Monoclinic LiMnCl6 from first principles

This crystal was derived from LiTcCl6 (C2/m) by replacing Tc by Mn.

Structure relaxed by rVV10 in a DFT program. Also run on that structure: the hybrid HSE06. Relaxed separately: r2SCAN+rVV10.

Computing times, on virtual CPUs of a shared Intel Xeon server
Method | k-points | One run
rVV10 | 8×8×7 | 6.2 min on 2 CPUs
r2SCAN+rVV10 | 8×8×7 | 1.7 min on 4 CPUs
HISS | 4×4×4 | 5.3 min on 2 CPUs
HSE06 | 8×8×7 | 4.9 min on 16 CPUs
PBEsol+DMFT (w2dynamics) | 8×8×6 | not given
One run is the wall time to compute the 8-atom cell from scratch, at fixed geometry with those k-points, plus any analysis of its bands, orbitals and charges, which differs between methods. DMFT's k-points and times are for primitive cells, which can have fewer atoms, and one run covers its bands and all the iterations of its loop.

A machine-learned potential finds that this structure, once disturbed, distorts and gains at least 12 meV per atom. The formation energy's elemental references include antiferromagnetic fcc Mn. Bulk LiMnCl6 was computed with parallel spins. At its relaxed geometry under rVV10, the lower of two antiparallel starts ends within 15 meV per magnetic atom, so the true order is left open. The geometry comes from the rVV10 functional, which tends to make lattice constants too large, by up to about 3%.

Property | Method and value
Band gap (eV) | rVV10 gives 0.10, HSE06 gives 1.16, r2SCAN+rVV10 gives 0.58
Formation energy (eV/atom) | rVV10 gives −1.119, r2SCAN+rVV10 gives −1.205
Spin moment per atom (μB) | rVV10 gives 0.25, HSE06 gives 0.25, r2SCAN+rVV10 gives 0.25
Volume per atom (Å³) | rVV10 gives 22.13, r2SCAN+rVV10 gives 22.12

The rVV10 gap is so narrow that the bands may be crossed or inverted. The hybrid HISS in a DFT program disagrees on the band gap, giving 1.53 eV. Dynamical mean-field theory (PBEsol+DMFT in w2dynamics; U = 6.8 eV and J = 0.76 eV on Mn d; a static U of 4 eV on Cl p) describes the paramagnet at 600 K. Such results depend on U and J, and some true Mott insulators stay metals. The paramagnet is a metal whose carriers scatter off the localised d electrons of Mn, so no mass enhancement is given. It has unscreened d moments of up to 3.2 μB.

At 0 K, rVV10 finds a vibration that is very soft or unstable.

data_LiMnCl6
_symmetry_space_group_name_H-M 'C2/m'
_symmetry_Int_Tables_number 12
_cell_length_a 5.961
_cell_length_b 10.449
_cell_length_c 6.117
_cell_angle_alpha 90
_cell_angle_beta 111.67
_cell_angle_gamma 90
loop_
_atom_site_label
_atom_site_fract_x
_atom_site_fract_y
_atom_site_fract_z
Li1 0 0 0
Cl1 0.2215 0 0.678
Cl2 0.2889 0.1541 0.2422
Mn1 0 0.5 0.5